Relaxed structures: RuGe

Films of RuGe with (001) faces were cut to different thicknesses. Each has the bulk's composition, and bare surfaces. The in-plane lattice was held at the bulk's, and all atoms relaxed.

The (001) surface of RuGe (P213), 4.9 Å film, relaxed in PBE (GPAW):
8
Lattice="4.8884 0 0 0 4.8884 0 0 0 16.6411" pbc="T T F"
Ge 0 2.821 6.764
Ge 2.444 4.511 6.764
Ru 0 0.397 7.464
Ru 2.444 2.047 7.464
Ru 0 2.841 9.177
Ru 2.444 4.491 9.177
Ge 0 0.377 9.877
Ge 2.444 2.068 9.877

The (001) surface of RuGe (P213), 7.3 Å film, relaxed in PBE (GPAW):
12
Lattice="4.8884 0 0 0 4.8884 0 0 0 19.0865" pbc="T T F"
Ge 2.742 0.451 6.633
Ru 2.057 2.891 6.791
Ge 4.524 2.977 7.349
Ru 0.496 0.59 7.739
Ru 3.046 4.347 8.984
Ge 2.026 1.984 9.101
Ge 0.418 4.429 9.986
Ru 4.287 1.903 10.102
Ru 1.948 3.034 11.348
Ge 2.809 0.533 11.738
Ru 0.387 0.447 12.296
Ge 4.591 2.895 12.453

The (001) surface of RuGe (P213), 9.8 Å film, relaxed in PBE (GPAW):
16
Lattice="4.8884 0 0 0 4.8884 0 0 0 21.5319" pbc="T T F"
Ge 2.758 0.47 6.676
Ru 2.048 2.906 6.802
Ge 4.513 3.018 7.305
Ru 0.453 0.624 7.717
Ru 3.04 4.344 9.019
Ge 2.027 1.99 9.1
Ge 0.435 4.454 9.965
Ru 4.281 1.867 10.149
Ru 1.836 3.021 11.383
Ge 2.879 0.435 11.567
Ge 4.471 2.898 12.432
Ru 0.596 0.544 12.513
Ru 2.897 4.265 13.815
Ge 2.069 1.87 14.227
Ru 4.492 1.982 14.73
Ge 0.313 4.418 14.856

The (001) surface of RuGe (P213), 12.2 Å film, relaxed in PBE (GPAW):
20
Lattice="4.8884 0 0 0 4.8884 0 0 0 23.9773" pbc="T T F"
Ge 2.771 0.457 6.679
Ru 2.055 2.897 6.804
Ge 4.519 2.999 7.309
Ru 0.469 0.607 7.719
Ru 3.048 4.334 9.025
Ge 2.038 1.985 9.102
Ge 0.443 4.448 9.964
Ru 4.295 1.851 10.153
Ru 1.844 3.016 11.392
Ge 2.871 0.423 11.557
Ge 4.462 2.867 12.42
Ru 0.601 0.572 12.585
Ru 3.038 4.295 13.825
Ge 2.001 2.004 14.013
Ge 0.406 4.429 14.875
Ru 4.284 1.89 14.952
Ru 1.975 3.051 16.259
Ge 2.813 0.555 16.669
Ru 0.389 0.453 17.174
Ge 4.561 2.902 17.299
